Relaxed structures: InGaB2N4

In InGaB2N4, every Ga atom was replaced by Al or Sc. Each began in the structure of InGaB2N4, and the atoms and the lattice relaxed within its symmetry.

InGaB2N4 (I-42m), relaxed in HSE06 (VASP):
{"group": "I-42m", "cell": {"a": 4.074, "c": 8.786}, "sites": [["B", "4d", 0, 0.5, 0.25], ["Ga", "2b", 0, 0, 0.5], ["In", "2a", 0, 0, 0], ["N", "8i", 0.235, 0.235, 0.3434]]}

InGaB2N4 (I-42m), relaxed in PBEsol (VASP):
{"group": "I-42m", "cell": {"a": 4.07, "c": 8.82}, "sites": [["B", "4d", 0, 0.5, 0.25], ["Ga", "2b", 0, 0, 0.5], ["In", "2a", 0, 0, 0], ["N", "8i", 0.2348, 0.2348, 0.3426]]}

InGaB2N4 (I-42m), relaxed in LDA (GPAW):
{"group": "I-42m", "cell": {"a": 4.038, "c": 8.814}, "sites": [["B", "4d", 0, 0.5, 0.25], ["Ga", "2b", 0, 0, 0.5], ["In", "2a", 0, 0, 0], ["N", "8i", 0.238, 0.238, 0.3417]]}

InAlB2N4 (I-42m), relaxed in PBEsol (VASP):
{"group": "I-42m", "cell": {"a": 4.063, "c": 8.69}, "sites": [["Al", "2b", 0, 0, 0.5], ["B", "4d", 0, 0.5, 0.25], ["In", "2a", 0, 0, 0], ["N", "8i", 0.229, 0.229, 0.3453]]}

InAlB2N4 (I-42m), relaxed in LDA (GPAW):
{"group": "I-42m", "cell": {"a": 4.027, "c": 8.631}, "sites": [["Al", "2b", 0, 0, 0.5], ["B", "4d", 0, 0.5, 0.25], ["In", "2a", 0, 0, 0], ["N", "8i", 0.2299, 0.2299, 0.3453]]}

InScB2N4 (I-42m), relaxed in PBEsol (VASP):
{"group": "I-42m", "cell": {"a": 4.053, "c": 9.367}, "sites": [["B", "4d", 0, 0.5, 0.25], ["In", "2a", 0, 0, 0], ["N", "8i", 0.2407, 0.2407, 0.3382], ["Sc", "2b", 0, 0, 0.5]]}

InScB2N4 (I-42m), relaxed in LDA (GPAW):
{"group": "I-42m", "cell": {"a": 4.007, "c": 9.288}, "sites": [["B", "4d", 0, 0.5, 0.25], ["In", "2a", 0, 0, 0], ["N", "8i", 0.241, 0.241, 0.3385], ["Sc", "2b", 0, 0, 0.5]]}

InScB2N4 (I-42m), held on the lattice of InGaB2N4, relaxed in HSE06 (VASP):
{"group": "I-42m", "cell": {"a": 4.074, "c": 8.786}, "sites": [["B", "4d", 0, 0.5, 0.25], ["In", "2a", 0, 0, 0], ["N", "8i", 0.2427, 0.2427, 0.3381], ["Sc", "2b", 0, 0, 0.5]]}

InScB2N4 (I-42m), held on the lattice of InGaB2N4, relaxed in PBEsol (VASP):
{"group": "I-42m", "cell": {"a": 4.07, "c": 8.82}, "sites": [["B", "4d", 0, 0.5, 0.25], ["In", "2a", 0, 0, 0], ["N", "8i", 0.2416, 0.2416, 0.3373], ["Sc", "2b", 0, 0, 0.5]]}

InScB2N4 (I-42m), held on the lattice of InGaB2N4, relaxed in LDA (GPAW):
{"group": "I-42m", "cell": {"a": 4.038, "c": 8.814}, "sites": [["B", "4d", 0, 0.5, 0.25], ["In", "2a", 0, 0, 0], ["N", "8i", 0.2417, 0.2417, 0.3379], ["Sc", "2b", 0, 0, 0.5]]}
